Relaxed structures: MgSnO2

In MgSnO2, every Sn atom was replaced by Cu, Ge or Pb. Each began in the structure of MgSnO2, and the atoms and the lattice relaxed within its symmetry.

MgSnO2 (Amm2), unstable to distortion according to a learned potential, relaxed in PBE+D3(BJ) (VASP):
{"group": "Amm2", "cell": {"a": 3.123, "b": 3.205, "c": 10.858}, "sites": [["Mg", "2b", 0.5, 0, 0.7668], ["O", "2a", 0, 0, 0.289], ["O", "2b", 0.5, 0, 0.9494], ["Sn", "2a", 0, 0, 0.4948]]}

MgCuO2 (Amm2), unstable to distortion according to a learned potential, relaxed in PBE+D3(BJ) (VASP):
{"group": "Amm2", "cell": {"a": 2.874, "b": 2.823, "c": 10.002}, "sites": [["Cu", "2a", 0, 0, 0.7401], ["Mg", "2b", 0.5, 0, 0.0163], ["O", "2a", 0, 0, 0.5096], ["O", "2b", 0.5, 0, 0.234]]}

MgGeO2 (Amm2), unstable to distortion according to a learned potential, relaxed in PBE+D3(BJ) (VASP):
{"group": "Amm2", "cell": {"a": 3.018, "b": 3.103, "c": 9.889}, "sites": [["Ge", "2a", 0, 0, 0.4895], ["Mg", "2b", 0.5, 0, 0.7591], ["O", "2a", 0, 0, 0.2892], ["O", "2b", 0.5, 0, 0.9622]]}

MgPbO2 (Amm2), unstable to distortion according to a learned potential, relaxed in PBE+D3(BJ) (VASP):
{"group": "Amm2", "cell": {"a": 3.085, "b": 3.074, "c": 12.01}, "sites": [["Mg", "2b", 0.5, 0, 0.0275], ["O", "2a", 0, 0, 0.4996], ["O", "2b", 0.5, 0, 0.1945], ["Pb", "2a", 0, 0, 0.7785]]}

MgCuO2 (Amm2), held on the lattice of MgSnO2, spin-polarized, relaxed in PBE+D3(BJ) (VASP):
{"group": "Amm2", "cell": {"a": 3.123, "b": 3.205, "c": 10.857}, "sites": [["Cu", "2a", 0, 0, 0.4687], ["Mg", "2b", 0.5, 0, 0.7832], ["O", "2a", 0, 0, 0.2765], ["O", "2b", 0.5, 0, 0.9717]]}
